Computed properties of Cr6Al2GaC3 (C2/m)

This crystal was built from Cr2AlC (R-3m) by replacing 33.3% of the Al by Ga in an ordered pattern.

How was it computed?
Our DFT code relaxed the cell in PBEsol, with our DFT code's soft PAW datasets, plane waves to 420 eV, Gaussian smearing of 0.1 eV. A copy was also relaxed with the hybrid HSE06 (our DFT code) and the machine-learned potential MACE-MPA-0.

Computing times, on virtual CPUs of a shared Intel Xeon server
Method | k-points | One run
PBEsol (our DFT code) | 7×7×5 | 2.9 min on 1 CPU
r2SCAN (our DFT code) | 7×7×5 | 2.4 min on 2 CPUs
MS-PBEl (VASP) | 7×7×5 | not given
HSE06 (our DFT code) | 7×7×5 | 2.7 min on 12 CPUs
MACE-MPA-0 | n/a | under 1 s on 1 CPU
PBEsol+DMFT (w2dynamics) | 8×8×6 | not given
One run is the wall time to compute the 12-atom cell from scratch, at fixed geometry with those k-points, plus any analysis of its bands, orbitals and charges, which differs between methods. DMFT's k-points and times are for primitive cells, which can have fewer atoms, and one run covers its bands and all the iterations of its loop.

The formation energy's elemental references include diamond-cubic C. HSE06 tends to make a metal's bands too wide and its moments too large, so a GGA is often nearer to measurement. The density of states is a broadened average over interpolated bands, and can be 20% or more from the value at the Fermi level itself. Bulk Cr6Al2GaC3 was computed with parallel spins. At its relaxed geometry under PBEsol, the lower of two antiparallel starts ends about 20 meV per magnetic atom higher, and no other order was tried.

Where are the atoms?
{"space_group": "C2/m (No. 12)", "abc_angstrom": [4.872, 8.44, 6.59], "angles": [90, 104.21, 90], "sites": [["C", "2d", 0, 0.5, 0.5], ["C", "4h", 0, 0.1672, 0.5], ["Ga", "2a", 0, 0, 0], ["Al", "4g", 0, 0.3331, 0], ["Cr", "4i", 0.2208, 0, 0.6659], ["Cr", "8j", 0.2781, 0.1663, 0.3347]]}

What is known of its stability?
At 0 K, PBEsol finds no imaginary vibration at the zone centre.

What does the calculation predict?
Formation energy (eV/atom): PBEsol gives −0.173, MACE-MPA-0 gives −0.184
Spin moment per atom (μB): PBEsol gives 0.33, HSE06 gives 1.41
Volume per atom (Å³): PBEsol gives 10.95, MACE-MPA-0 gives 11.04
Bulk modulus (GPa): PBEsol gives 190, MACE-MPA-0 gives 195
Density of states within 0.4 eV of E_F (states/eV per atom): PBEsol gives 0.88, HSE06 gives 0.23

It has no band gap in PBEsol, and the states at the Fermi level are mainly Cr d. It has none in HSE06 either. Dynamical mean-field theory (PBEsol+DMFT in w2dynamics; U = 4.5 eV and J = 0.7 eV on Cr d) describes the paramagnet at 600 K. Such results depend on U and J. The paramagnet is a Fermi liquid. It has a mass enhancement of 1.4 and no large unscreened d moment.